Relaxed structures: Hf2Ti2S5Se3

In Hf2Ti2S5Se3, one Hf atom in 8 (site 1 of 2) was replaced by V, Nb or Lu. All runs used one cell of 48 atoms, in which the atoms and the lattice relaxed.

Hf2Ti2S5Se3 (P3m1), relaxed in r2SCAN+D3(BJ):
{"group": "P3m1", "cell": {"a": 3.575, "c": 23.628}, "sites": [["Hf", "1a", 0, 0, 0.0006], ["Hf", "1a", 0, 0, 0.506], ["S", "1b", "1/3", "2/3", 0.0615], ["S", "1b", "1/3", "2/3", 0.3095], ["S", "1b", "1/3", "2/3", 0.5668], ["S", "1b", "1/3", "2/3", 0.8044], ["S", "1c", "2/3", "1/3", 0.6915], ["Se", "1c", "2/3", "1/3", 0.1896], ["Se", "1c", "2/3", "1/3", 0.4361], ["Se", "1c", "2/3", "1/3", 0.9308], ["Ti", "1a", 0, 0, 0.2552], ["Ti", "1a", 0, 0, 0.7479]]}

Hf2Ti2S5Se3 (P3m1), relaxed in rVV10:
{"group": "P3m1", "cell": {"a": 3.613, "c": 23.67}, "sites": [["Hf", "1a", 0, 0, 0.0007], ["Hf", "1a", 0, 0, 0.5067], ["S", "1b", "1/3", "2/3", 0.0622], ["S", "1b", "1/3", "2/3", 0.3102], ["S", "1b", "1/3", "2/3", 0.5679], ["S", "1b", "1/3", "2/3", 0.805], ["S", "1c", "2/3", "1/3", 0.6907], ["Se", "1c", "2/3", "1/3", 0.1884], ["Se", "1c", "2/3", "1/3", 0.4352], ["Se", "1c", "2/3", "1/3", 0.9294], ["Ti", "1a", 0, 0, 0.2557], ["Ti", "1a", 0, 0, 0.7478]]}

Hf2Ti2S5Se3 (P3m1), relaxed in r2SCAN+D3(BJ)-ATM:
{"group": "P3m1", "cell": {"a": 3.58, "c": 23.795}, "sites": [["Hf", "1a", 0, 0, 0.0006], ["Hf", "1a", 0, 0, 0.506], ["S", "1b", "1/3", "2/3", 0.061], ["S", "1b", "1/3", "2/3", 0.3091], ["S", "1b", "1/3", "2/3", 0.5663], ["S", "1b", "1/3", "2/3", 0.804], ["S", "1c", "2/3", "1/3", 0.6919], ["Se", "1c", "2/3", "1/3", 0.1901], ["Se", "1c", "2/3", "1/3", 0.4367], ["Se", "1c", "2/3", "1/3", 0.9313], ["Ti", "1a", 0, 0, 0.2552], ["Ti", "1a", 0, 0, 0.748]]}

V substituting for Hf (site 1 of 2) in Hf2Ti2S5Se3 (P3m1), 1 in 8, spin-polarized, relaxed in r2SCAN+D3(BJ):
{"group": "P3m1", "cell": {"a": 7.103, "c": 23.613}, "sites": [["Hf", "1a", 0, 0, 0.4941], ["Hf", "3d", 0, 0.5, 0.4941], ["Hf", "3d", 0.0004, 0.5002, 0.9981], ["S", "1b", "1/3", "2/3", 0.3082], ["S", "1c", "2/3", "1/3", 0.1942], ["S", "1c", "2/3", "1/3", 0.4329], ["S", "1c", "2/3", "1/3", 0.6911], ["S", "1c", "2/3", "1/3", 0.9371], ["S", "3d", 0.1601, 0.3202, 0.94], ["S", "3d", 0.1663, 0.3326, 0.1945], ["S", "3d", 0.1667, 0.3333, 0.4329], ["S", "3d", 0.1669, 0.3338, 0.691], ["S", "3d", 0.334, 0.167, 0.3083], ["Se", "1b", "1/3", "2/3", 0.0691], ["Se", "1b", "1/3", "2/3", 0.5645], ["Se", "1b", "1/3", "2/3", 0.8122], ["Se", "3d", 0.3237, 0.1618, 0.0675], ["Se", "3d", 0.3326, 0.1663, 0.8118], ["Se", "3d", 0.3334, 0.1667, 0.5645], ["Ti", "1a", 0, 0, 0.253], ["Ti", "1a", 0, 0, 0.7455], ["Ti", "3d", 0.0014, 0.5007, 0.2507], ["Ti", "3d", 0.5001, 0.0001, 0.746], ["V", "1a", 0, 0, 0.0001]]}

V substituting for Hf (site 1 of 2) in Hf2Ti2S5Se3 (P3m1), 1 in 8, spin-polarized, relaxed in rVV10:
{"group": "P3m1", "cell": {"a": 7.176, "c": 23.676}, "sites": [["Hf", "1a", 0, 0, 0.4934], ["Hf", "3d", 0, 0.5, 0.4934], ["Hf", "3d", 0.0015, 0.5007, 0.9976], ["S", "1b", "1/3", "2/3", 0.3088], ["S", "1c", "2/3", "1/3", 0.1934], ["S", "1c", "2/3", "1/3", 0.4316], ["S", "1c", "2/3", "1/3", 0.6904], ["S", "1c", "2/3", "1/3", 0.9364], ["S", "3d", 0.1586, 0.3172, 0.9398], ["S", "3d", 0.1663, 0.3326, 0.1938], ["S", "3d", 0.1667, 0.3333, 0.4316], ["S", "3d", 0.1669, 0.3339, 0.6902], ["S", "3d", 0.334, 0.167, 0.309], ["Se", "1b", "1/3", "2/3", 0.0705], ["Se", "1b", "1/3", "2/3", 0.5652], ["Se", "1b", "1/3", "2/3", 0.8133], ["Se", "3d", 0.3237, 0.1619, 0.0691], ["Se", "3d", 0.3325, 0.1663, 0.8129], ["Se", "3d", 0.3334, 0.1667, 0.5652], ["Ti", "1a", 0, 0, 0.2526], ["Ti", "1a", 0, 0, 0.7448], ["Ti", "3d", 0.0009, 0.5005, 0.2509], ["Ti", "3d", 0.5, 0.0001, 0.7454], ["V", "1a", 0, 0, 0.0027]]}

V substituting for Hf (site 1 of 2) in Hf2Ti2S5Se3 (P3m1), 1 in 8, spin-polarized, relaxed in r2SCAN+D3(BJ)-ATM:
{"group": "P3m1", "cell": {"a": 7.113, "c": 23.786}, "sites": [["Hf", "1a", 0, 0, 0.4941], ["Hf", "3d", 0, 0.5, 0.4941], ["Hf", "3d", 0.0004, 0.5002, 0.9981], ["S", "1b", "1/3", "2/3", 0.3078], ["S", "1c", "2/3", "1/3", 0.1947], ["S", "1c", "2/3", "1/3", 0.4334], ["S", "1c", "2/3", "1/3", 0.6915], ["S", "1c", "2/3", "1/3", 0.9377], ["S", "3d", 0.1602, 0.3204, 0.9405], ["S", "3d", 0.1663, 0.3325, 0.195], ["S", "3d", 0.1667, 0.3333, 0.4334], ["S", "3d", 0.1669, 0.3338, 0.6914], ["S", "3d", 0.3341, 0.1671, 0.3079], ["Se", "1b", "1/3", "2/3", 0.0687], ["Se", "1b", "1/3", "2/3", 0.564], ["Se", "1b", "1/3", "2/3", 0.8116], ["Se", "3d", 0.3236, 0.1618, 0.0671], ["Se", "3d", 0.3327, 0.1664, 0.8113], ["Se", "3d", 0.3334, 0.1667, 0.564], ["Ti", "1a", 0, 0, 0.2532], ["Ti", "1a", 0, 0, 0.7454], ["Ti", "3d", 0.0015, 0.5008, 0.2507], ["Ti", "3d", 0.5001, 0.0001, 0.7459], ["V", "1a", 0, 0, 0]]}

Nb substituting for Hf (site 1 of 2) in Hf2Ti2S5Se3 (P3m1), 1 in 8, relaxed in r2SCAN+D3(BJ):
{"group": "P3m1", "cell": {"a": 7.111, "c": 23.619}, "sites": [["Hf", "1a", 0, 0, 0.494], ["Hf", "3d", 0, 0.5, 0.494], ["Hf", "3d", 0.0008, 0.5004, 0.9985], ["Nb", "1a", 0, 0, 0.0013], ["S", "1b", "1/3", "2/3", 0.3083], ["S", "1c", "2/3", "1/3", 0.1944], ["S", "1c", "2/3", "1/3", 0.4329], ["S", "1c", "2/3", "1/3", 0.6909], ["S", "1c", "2/3", "1/3", 0.9375], ["S", "3d", 0.1626, 0.3253, 0.9384], ["S", "3d", 0.1665, 0.333, 0.1945], ["S", "3d", 0.1667, 0.3333, 0.4329], ["S", "3d", 0.1669, 0.3337, 0.6908], ["S", "3d", 0.3336, 0.1668, 0.3084], ["Se", "1b", "1/3", "2/3", 0.069], ["Se", "1b", "1/3", "2/3", 0.5643], ["Se", "1b", "1/3", "2/3", 0.8116], ["Se", "3d", 0.33, 0.165, 0.0693], ["Se", "3d", 0.3328, 0.1664, 0.8114], ["Se", "3d", 0.3333, 0.1667, 0.5643], ["Ti", "1a", 0, 0, 0.252], ["Ti", "1a", 0, 0, 0.7451], ["Ti", "3d", 0.0003, 0.5001, 0.2515], ["Ti", "3d", 0.5001, 0.0001, 0.7456]]}

Nb substituting for Hf (site 1 of 2) in Hf2Ti2S5Se3 (P3m1), 1 in 8, relaxed in rVV10:
{"group": "P3m1", "cell": {"a": 7.187, "c": 23.687}, "sites": [["Hf", "1a", 0, 0, 0.4934], ["Hf", "3d", 0, 0.5, 0.4934], ["Hf", "3d", 0.0011, 0.5005, 0.9984], ["Nb", "1a", 0, 0, 0.0019], ["S", "1b", "1/3", "2/3", 0.309], ["S", "1c", "2/3", "1/3", 0.194], ["S", "1c", "2/3", "1/3", 0.4318], ["S", "1c", "2/3", "1/3", 0.6901], ["S", "1c", "2/3", "1/3", 0.9369], ["S", "3d", 0.1626, 0.3251, 0.9379], ["S", "3d", 0.1665, 0.333, 0.194], ["S", "3d", 0.1667, 0.3333, 0.4318], ["S", "3d", 0.1669, 0.3338, 0.69], ["S", "3d", 0.3336, 0.1668, 0.3091], ["Se", "1b", "1/3", "2/3", 0.0704], ["Se", "1b", "1/3", "2/3", 0.5651], ["Se", "1b", "1/3", "2/3", 0.8126], ["Se", "3d", 0.3304, 0.1652, 0.0708], ["Se", "3d", 0.3327, 0.1663, 0.8124], ["Se", "3d", 0.3334, 0.1667, 0.5651], ["Ti", "1a", 0, 0, 0.252], ["Ti", "1a", 0, 0, 0.7444], ["Ti", "3d", 0.0001, 0.5001, 0.2517], ["Ti", "3d", 0.5001, 0.0002, 0.745]]}

Nb substituting for Hf (site 1 of 2) in Hf2Ti2S5Se3 (P3m1), 1 in 8, relaxed in r2SCAN+D3(BJ)-ATM:
{"group": "P3m1", "cell": {"a": 7.121, "c": 23.794}, "sites": [["Hf", "1a", 0, 0, 0.4941], ["Hf", "3d", 0, 0.5, 0.4941], ["Hf", "3d", 0.0008, 0.5004, 0.9985], ["Nb", "1a", 0, 0, 0.0014], ["S", "1b", "1/3", "2/3", 0.3079], ["S", "1c", "2/3", "1/3", 0.1949], ["S", "1c", "2/3", "1/3", 0.4334], ["S", "1c", "2/3", "1/3", 0.6913], ["S", "1c", "2/3", "1/3", 0.938], ["S", "3d", 0.1627, 0.3253, 0.939], ["S", "3d", 0.1665, 0.333, 0.195], ["S", "3d", 0.1667, 0.3333, 0.4334], ["S", "3d", 0.1669, 0.3337, 0.6912], ["S", "3d", 0.3336, 0.1668, 0.308], ["Se", "1b", "1/3", "2/3", 0.0685], ["Se", "1b", "1/3", "2/3", 0.5638], ["Se", "1b", "1/3", "2/3", 0.811], ["Se", "3d", 0.3301, 0.165, 0.0688], ["Se", "3d", 0.3328, 0.1664, 0.8108], ["Se", "3d", 0.3333, 0.1667, 0.5638], ["Ti", "1a", 0, 0, 0.2521], ["Ti", "1a", 0, 0, 0.7451], ["Ti", "3d", 0.0004, 0.5002, 0.2514], ["Ti", "3d", 0.5001, 0.0002, 0.7455]]}

Lu substituting for Hf (site 1 of 2) in Hf2Ti2S5Se3 (P3m1), 1 in 8, relaxed in r2SCAN+D3(BJ):
{"group": "P3m1", "cell": {"a": 7.158, "c": 23.561}, "sites": [["Hf", "1a", 0, 0, 0.4941], ["Hf", "3d", 0.0008, 0.5004, 0.9986], ["Hf", "3d", 0.5, 0, 0.4941], ["Lu", "1a", 0, 0, 0.9974], ["S", "1b", "1/3", "2/3", 0.3089], ["S", "1c", "2/3", "1/3", 0.1959], ["S", "1c", "2/3", "1/3", 0.4333], ["S", "1c", "2/3", "1/3", 0.6906], ["S", "1c", "2/3", "1/3", 0.9378], ["S", "3d", 0.1665, 0.3331, 0.6906], ["S", "3d", 0.1667, 0.3333, 0.1957], ["S", "3d", "1/6", 0.3333, 0.4333], ["S", "3d", 0.1728, 0.3457, 0.9366], ["S", "3d", 0.3332, 0.1666, 0.3088], ["Se", "1b", "1/3", "2/3", 0.0699], ["Se", "1b", "1/3", "2/3", 0.5642], ["Se", "1b", "1/3", "2/3", 0.8106], ["Se", "3d", 0.3333, 0.1667, 0.5641], ["Se", "3d", 0.3335, 0.1668, 0.8108], ["Se", "3d", 0.3411, 0.1706, 0.0703], ["Ti", "1a", 0, 0, 0.2527], ["Ti", "1a", 0, 0, 0.7452], ["Ti", "3d", 0.0001, 0.5, 0.7451], ["Ti", "3d", 0.0007, 0.5004, 0.2518]]}

Lu substituting for Hf (site 1 of 2) in Hf2Ti2S5Se3 (P3m1), 1 in 8, relaxed in rVV10:
{"group": "P3m1", "cell": {"a": 7.24, "c": 23.602}, "sites": [["Hf", "1a", 0, 0, 0.4935], ["Hf", "3d", 0, 0.5, 0.4935], ["Hf", "3d", 0.0008, 0.5004, 0.9986], ["Lu", "1a", 0, 0, 0.9973], ["S", "1b", "1/3", "2/3", 0.3096], ["S", "1c", "2/3", "1/3", 0.1955], ["S", "1c", "2/3", "1/3", 0.4322], ["S", "1c", "2/3", "1/3", 0.6898], ["S", "1c", "2/3", "1/3", 0.9373], ["S", "3d", 0.1665, 0.333, 0.6899], ["S", "3d", 0.1667, 0.3333, 0.1953], ["S", "3d", 0.1667, 0.3333, 0.4322], ["S", "3d", 0.1729, 0.3458, 0.936], ["S", "3d", 0.3332, 0.1666, 0.3095], ["Se", "1b", "1/3", "2/3", 0.0713], ["Se", "1b", "1/3", "2/3", 0.565], ["Se", "1b", "1/3", "2/3", 0.8116], ["Se", "3d", 0.3333, 0.1667, 0.565], ["Se", "3d", 0.3336, 0.1668, 0.8119], ["Se", "3d", 0.3409, 0.1704, 0.0717], ["Ti", "1a", 0, 0, 0.2529], ["Ti", "1a", 0, 0, 0.7446], ["Ti", "3d", 0.0001, 0.5, 0.7444], ["Ti", "3d", 0.0008, 0.5004, 0.2519]]}

Lu substituting for Hf (site 1 of 2) in Hf2Ti2S5Se3 (P3m1), 1 in 8, relaxed in r2SCAN+D3(BJ)-ATM:
{"group": "P3m1", "cell": {"a": 7.167, "c": 23.737}, "sites": [["Hf", "1a", 0, 0, 0.4941], ["Hf", "3d", 0, 0.5, 0.4941], ["Hf", "3d", 0.0008, 0.5004, 0.9986], ["Lu", "1a", 0, 0, 0.9974], ["S", "1b", "1/3", "2/3", 0.3084], ["S", "1c", "2/3", "1/3", 0.1963], ["S", "1c", "2/3", "1/3", 0.4338], ["S", "1c", "2/3", "1/3", 0.691], ["S", "1c", "2/3", "1/3", 0.9382], ["S", "3d", 0.1665, 0.3331, 0.6911], ["S", "3d", 0.1666, 0.3332, 0.1961], ["S", "3d", 0.1667, 0.3333, 0.4338], ["S", "3d", 0.1729, 0.3457, 0.9371], ["S", "3d", 0.3333, 0.1667, 0.3083], ["Se", "1b", "1/3", "2/3", 0.0693], ["Se", "1b", "1/3", "2/3", 0.5637], ["Se", "1b", "1/3", "2/3", 0.8102], ["Se", "3d", 0.3333, 0.1667, 0.5637], ["Se", "3d", 0.3335, 0.1668, 0.8104], ["Se", "3d", 0.3413, 0.1706, 0.0698], ["Ti", "1a", 0, 0, 0.2526], ["Ti", "1a", 0, 0, 0.7452], ["Ti", "3d", 0.0001, 0.5, 0.745], ["Ti", "3d", 0.0006, 0.5003, 0.2518]]}
